Tetragonal Fe2Ru9Zn from first principles

Fe2Ru9Zn was derived from Fe2Ni9Cu (P4/mmm) by replacing Ni by Ru, then replacing Cu by Zn.

We optimised the atoms and lattice with plane-wave r2SCAN in VASP, keeping the symmetry. We then ran rMS-RPBEl (VASP) on the result. For comparison we relaxed it with PBEsol (VASP) and the machine-learned potential PET-OMat-S.

Computing times, on virtual CPUs of a shared Intel Xeon server
Method | k-points | One run
r2SCAN (VASP) | 8×8×3 | not given
PBEsol (VASP) | 8×8×3 | not given
rMS-RPBEl (VASP) | 8×8×3 | not given
PET-OMat-S | n/a | under 1 s on 1 CPU
PBEsol+DMFT (w2dynamics) | 10×10×4 | 17 min on 16 CPUs
One run is the wall time to compute the 12-atom cell from scratch, at fixed geometry with those k-points, plus any analysis of its bands, orbitals and charges, which differs between methods. DMFT's k-points and times are for primitive cells, which can have fewer atoms, and one run covers its bands and all the iterations of its loop.

r2SCAN tends to overstate a metal's moments. rMS-RPBEl is a regularised meta-GGA “made simple”, meant for molecules on metals. The density of states is a broadened average over interpolated bands, and can be 20% or more from the value at the Fermi level itself. The spins were started parallel, and another order may lie lower. The k-mesh alone can make changes of about 3% in the density of states, so its trend here is hardly resolved.

Formation energy (eV/atom): PBEsol gives 0.172, PET-OMat-S gives 0.183
Spin moment per atom (μB): PBEsol gives 0.06, rMS-RPBEl gives 0.17
Volume per atom (Å³): PBEsol gives 12.88, PET-OMat-S gives 13.38
Bulk modulus (GPa): PET-OMat-S gives 231
Density of states within 0.4 eV of E_F (states/eV per atom): PBEsol gives 1.17, rMS-RPBEl gives 1.11

Dynamical mean-field theory (PBEsol+DMFT in w2dynamics; U = 6.6 eV and J = 0.82 eV on Fe d; U = 4.7 eV and J = 0.62 eV on Ru d) describes the paramagnet at 600 K. Such results depend on U and J. The paramagnet is a Fermi liquid. It has a mass enhancement of 1.5 and unscreened d moments of up to 0.8 μB.

At 0 K, PET-OMat-S finds no imaginary vibration in a supercell of 48 atoms. In r2SCAN it is unstable against its elements.

data_Fe2Ru9Zn
_symmetry_space_group_name_H-M 'P4/mmm'
_symmetry_Int_Tables_number 123
_cell_length_a 3.773
_cell_length_b 3.773
_cell_length_c 11.293
_cell_angle_alpha 90
_cell_angle_beta 90
_cell_angle_gamma 90
loop_
_atom_site_label
_atom_site_fract_x
_atom_site_fract_y
_atom_site_fract_z
Fe1 0 0 0.3306
Ru1 0.5 0.5 0
Ru2 0 0.5 0.5
Ru3 0.5 0.5 0.3349
Ru4 0 0.5 0.1726
Zn1 0 0 0